Relaxed structures: Tl2BiSbTe4

In Tl2BiSbTe4, every Tl atom was replaced by Na, K or In. Each began in the structure of Tl2BiSbTe4, and the atoms and the lattice relaxed within its symmetry.

K2BiSbTe4 (P-1), held on the lattice of Tl2BiSbTe4, relaxed in PBEsol:
{"group": "P-1", "cell": {"a": 4.462, "b": 7.727, "c": 8.099, "alpha": 80.86, "beta": 74.01, "gamma": 89.94}, "sites": [["Bi", "1e", 0.5, 0.5, 0], ["K", "2i", 0.247, 0.7486, 0.506], ["Sb", "1a", 0, 0, 0], ["Te", "2i", 0.1103, 0.363, 0.7795], ["Te", "2i", 0.3915, 0.1237, 0.2169]]}
